Relaxed structures: ZnGa2S4

In ZnGa2S4, every Zn atom was replaced by Cd or Hg. Each began in the structure of ZnGa2S4, and the atoms and the lattice relaxed within its symmetry.

ZnGa2S4 (I-4), relaxed in PBEsol+D3 (GPAW):
{"group": "I-4", "cell": {"a": 5.209, "c": 10.296}, "sites": [["Ga", "2b", 0, 0, 0.5], ["Ga", "2d", 0, 0.5, 0.75], ["S", "8g", 0.2328, 0.2643, 0.3664], ["Zn", "2a", 0, 0, 0]]}

ZnGa2S4 (I-4), relaxed in BEEF-vdW (VASP):
{"group": "I-4", "cell": {"a": 5.387, "c": 10.521}, "sites": [["Ga", "2b", 0, 0, 0.5], ["Ga", "2d", 0, 0.5, 0.75], ["S", "8g", 0.2402, 0.2499, 0.3694], ["Zn", "2a", 0, 0, 0]]}

CdGa2S4 (I-4), relaxed in r2SCAN (VASP):
{"group": "I-4", "cell": {"a": 5.595, "c": 10.203}, "sites": [["Cd", "2a", 0, 0, 0], ["Ga", "2b", 0, 0, 0.5], ["Ga", "2d", 0, 0.5, 0.75], ["S", "8g", 0.2274, 0.7675, 0.6357]]}

CdGa2S4 (I-4), relaxed in BEEF-vdW (VASP):
{"group": "I-4", "cell": {"a": 5.668, "c": 10.375}, "sites": [["Cd", "2a", 0, 0, 0], ["Ga", "2b", 0, 0, 0.5], ["Ga", "2d", 0, 0.5, 0.75], ["S", "8g", 0.2269, 0.7676, 0.6358]]}

HgGa2S4 (I-4), relaxed in PBEsol+D3 (GPAW):
{"group": "I-4", "cell": {"a": 5.461, "c": 10.183}, "sites": [["Ga", "2b", 0, 0, 0.5], ["Ga", "2d", 0, 0.5, 0.75], ["Hg", "2a", 0, 0, 0], ["S", "8g", 0.2211, 0.2418, 0.359]]}

HgGa2S4 (I-4), relaxed in BEEF-vdW (VASP):
{"group": "I-4", "cell": {"a": 5.684, "c": 10.405}, "sites": [["Ga", "2b", 0, 0, 0.5], ["Ga", "2d", 0, 0.5, 0.75], ["Hg", "2a", 0, 0, 0], ["S", "8g", 0.2249, 0.7703, 0.6372]]}

CdGa2S4 (I-4), held on the lattice of ZnGa2S4, relaxed in r2SCAN (VASP):
{"group": "I-4", "cell": {"a": 5.307, "c": 10.389}, "sites": [["Cd", "2a", 0, 0, 0], ["Ga", "2b", 0, 0, 0.5], ["Ga", "2d", 0, 0.5, 0.75], ["S", "8g", 0.2209, 0.2407, 0.3607]]}

CdGa2S4 (I-4), held on the lattice of ZnGa2S4, relaxed in PBEsol (Quantum ESPRESSO):
{"group": "I-4", "cell": {"a": 5.252, "c": 10.324}, "sites": [["Cd", "2a", 0, 0, 0], ["Ga", "2b", 0, 0, 0.5], ["Ga", "2d", 0, 0.5, 0.75], ["S", "8g", 0.2165, 0.2476, 0.3587]]}

CdGa2S4 (I-4), held on the lattice of ZnGa2S4, relaxed in BEEF-vdW (VASP):
{"group": "I-4", "cell": {"a": 5.387, "c": 10.521}, "sites": [["Cd", "2a", 0, 0, 0], ["Ga", "2b", 0, 0, 0.5], ["Ga", "2d", 0, 0.5, 0.75], ["S", "8g", 0.2211, 0.24, 0.3607]]}
